Relaxed structures: InGa4Al3Sb6As2

One point defect at a time was put into InGa4Al3Sb6As2: Al vacancy (next to 2 As and 2 Sb); Sb vacancy (site 4 of 6); Sb vacancy (site 6 of 6). The perfect cell has 32 atoms. Its lattice was held, and the atoms relaxed.

A neutral Al vacancy (next to 2 As and 2 Sb) in InGa4Al3Sb6As2 (Pm), 32-atom cell, relaxed in PBEsol:
31
Lattice="0 8.5808 0 7.4258 -4.2904 -0.011 -4.9298 0 -13.9831" pbc="T T T"
Al -1.321 2.145 -13.966
Al -1.361 6.436 -13.965
Ga -4.841 0.001 -13.919
Ga -4.841 4.289 -13.919
Sb 0.027 -0.013 -13.096
As -3.706 2.145 -13.133
Sb 0.027 4.304 -13.096
As -3.727 6.436 -13.127
Ga 3.626 -2.145 -10.651
Ga -3.734 6.436 -10.654
Ga 0.065 -0.071 -10.437
Ga 0.065 4.362 -10.437
Sb -2.498 0.007 -9.717
Sb -2.498 4.284 -9.717
Sb 1.263 2.145 -9.549
Sb 1.289 -2.145 -9.308
In 4.778 0.151 -6.895
In 4.778 4.139 -6.895
Al 1.414 2.145 -6.815
Sb -0.599 6.436 -6.249
As 2.238 -0.092 -6.137
Sb -1.178 2.145 -6.083
As 2.238 4.382 -6.137
Ga 2.472 0.038 -3.71
Ga 2.472 4.252 -3.71
Al -1.149 6.436 -3.601
Al 6.163 -2.145 -3.447
Sb 3.614 -2.145 -2.674
Sb 3.736 2.145 -2.697
Sb 0.061 0.005 -2.586
Sb 0.061 4.285 -2.586

A neutral Sb vacancy (site 4 of 6) in InGa4Al3Sb6As2 (Pm), 32-atom cell, relaxed in PBEsol:
31
Lattice="0 8.5808 0 7.4258 -4.2904 -0.011 -4.9298 0 -13.9831" pbc="T T T"
Al -1.17 -2.145 -13.893
Ga -4.836 0.029 -13.879
Al -1.255 2.145 -13.891
Ga -4.836 4.261 -13.879
As -3.615 6.436 -13.246
As -3.658 2.145 -13.133
Sb 0.104 0.054 -12.87
Sb 0.104 4.236 -12.87
Ga -3.11 6.436 -10.881
Ga 3.629 -2.145 -10.682
Ga 0.303 0.401 -10.061
Ga 0.303 3.889 -10.061
Sb -2.403 0.088 -9.759
Sb -2.403 4.202 -9.759
Sb 1.208 -2.145 -9.627
Al 1.074 2.145 -7.448
Al 1.36 -2.145 -6.974
In 4.668 0.056 -6.998
In 4.668 4.234 -6.998
As 2.179 0.11 -6.191
As 2.179 4.18 -6.191
Sb -1.268 2.145 -6.15
Sb -1.164 6.436 -6.061
Ga 2.398 0.035 -3.68
Ga 2.398 4.255 -3.68
Al 6.173 -2.145 -3.502
Al 6.137 2.145 -3.441
Sb 3.631 -2.145 -2.704
Sb -0.004 0.001 -2.555
Sb 3.612 2.145 -2.623
Sb -0.004 4.29 -2.555

A neutral Sb vacancy (site 6 of 6) in InGa4Al3Sb6As2 (Pm), 32-atom cell, relaxed in PBEsol:
31
Lattice="0 8.5808 0 7.4258 -4.2904 -0.011 -4.9298 0 -13.9831" pbc="T T T"
Al -1.506 2.106 -13.903
Ga -4.811 4.29 -13.92
Al -1.506 6.475 -13.903
As -3.904 2.034 -13.257
As -3.904 6.546 -13.257
Sb -0.005 0 -13.169
Sb -0.135 4.29 -13.197
Ga -3.777 2.111 -10.75
Ga -3.777 6.469 -10.75
Ga -0.004 0 -10.527
Ga 0.039 4.29 -10.536
Sb -2.519 0 -9.771
Sb -2.507 4.29 -9.839
Sb 1.258 -2.135 -9.594
Sb 1.258 2.135 -9.594
In 4.955 4.29 -6.967
Al 1.384 -2.157 -6.889
Al 1.384 2.157 -6.889
In -2.349 4.29 -6.917
As 2.514 0 -6.159
As 2.449 4.29 -6.109
Sb -1.027 2.068 -5.759
Sb -1.027 6.512 -5.759
Ga 3.054 0 -3.796
Ga 2.376 4.29 -3.639
Al -1.049 1.808 -3.019
Al -1.049 6.773 -3.019
Sb 3.702 -2.234 -2.602
Sb 3.702 2.234 -2.602
Sb -0.035 4.29 -2.562
Ga 7.144 4.29 -0.612
